Computed properties of Ti6Ru2Zn3Cd (I4mm)

This crystal was built from Ti3RuZn2 (P4/mmm) by replacing 25% of the Zn by Cd in an ordered pattern.

How was it computed?
Our DFT code relaxed the cell in PBEsol, with our DFT code's soft PAW datasets, plane waves to 420 eV, Gaussian smearing of 0.1 eV. A copy was also relaxed with the machine-learned potential MACE-MPA-0 and r2SCAN (our DFT code).

Computing times, on virtual CPUs of a shared AMD EPYC server
Method | k-points | One run
PBEsol (our DFT code) | 7×7×7 | 66 s on 1 CPU
r2SCAN-L (VASP) | 7×7×7 | not given
r2SCAN (our DFT code) | 7×7×7 | 70 s on 1 CPU
MACE-MPA-0 | n/a | under 1 s on 1 CPU
One run is the wall time to compute the 12-atom cell from scratch, at fixed geometry with those k-points, plus any analysis of its bands, orbitals and charges, which differs between methods.

The density of states is a broadened average over interpolated bands, and can be 20% or more from the value at the Fermi level itself.

Where are the atoms?
Tetragonal, I4mm (No. 107), with a = 4.350 Å, c = 19.254 Å
Ti 4b (0, 1/2, 0.4938), 4b (0, 1/2, 0.1762), 4b (0, 1/2, 0.3300)
Cd 2a (0, 0, 0.0845)
Zn 2a (0, 0, 0.5846), 2a (0, 0, 0.4123), 2a (0, 0, 0.9124)
Ru 2a (0, 0, 0.2533), 2a (0, 0, 0.7529)

What is known of its stability?
At 0 K, PBEsol finds no imaginary vibration at the zone centre. Its PBEsol energy of mixing from Ti3RuZn2 and Ti3RuCd2 in the P4/mmm structure is +16 meV/atom.

What does the calculation predict?
Property | Method and value
Formation energy (eV/atom) | PBEsol gives −0.330, MACE-MPA-0 gives −0.302, r2SCAN gives −0.360
Volume per atom (Å³) | PBEsol gives 15.18, MACE-MPA-0 gives 15.76, r2SCAN gives 15.50
Bulk modulus (GPa) | PBEsol gives 148, MACE-MPA-0 gives 129, r2SCAN gives 145
Density of states within 0.4 eV of E_F (states/eV per atom) | PBEsol gives 0.70, r2SCAN gives 0.63
Shear modulus (GPa) | PBEsol gives 67, MACE-MPA-0 gives 49, r2SCAN gives 68

It has no band gap in PBEsol, and the states at the Fermi level are mainly Ti d.